Relaxed structures: AlAs

Biaxial strain was applied to AlAs in the (0001) plane. Positive strain is tensile. The atoms and the rest of the lattice relaxed, so that the only stress is the imposed one.

AlAs (P63mc), +1% biaxial strain in the (0001) plane, relaxed in PBE (VASP):
{"group": "P6_3mc", "cell": {"a": 4.084, "c": 6.618}, "sites": [["Al", "2b", "1/3", "2/3", 0.9997], ["As", "2b", "1/3", "2/3", 0.3763]]}

AlAs (P63mc), +2% biaxial strain in the (0001) plane, relaxed in PBE (VASP):
{"group": "P6_3mc", "cell": {"a": 4.125, "c": 6.59}, "sites": [["Al", "2b", "1/3", "2/3", 0.9987], ["As", "2b", "1/3", "2/3", 0.3773]]}

AlAs (P63mc), +3% biaxial strain in the (0001) plane, relaxed in PBE (VASP):
{"group": "P6_3mc", "cell": {"a": 4.165, "c": 6.564}, "sites": [["Al", "2b", "1/3", "2/3", 0.9978], ["As", "2b", "1/3", "2/3", 0.3782]]}

AlAs (P63mc), +3% biaxial strain in the (0001) plane, other dimensions held, relaxed in PBE (VASP):
{"group": "P6_3mc", "cell": {"a": 4.165, "c": 6.646}, "sites": [["Al", "2b", "1/3", "2/3", 0.9988], ["As", "2b", "1/3", "2/3", 0.3772]]}
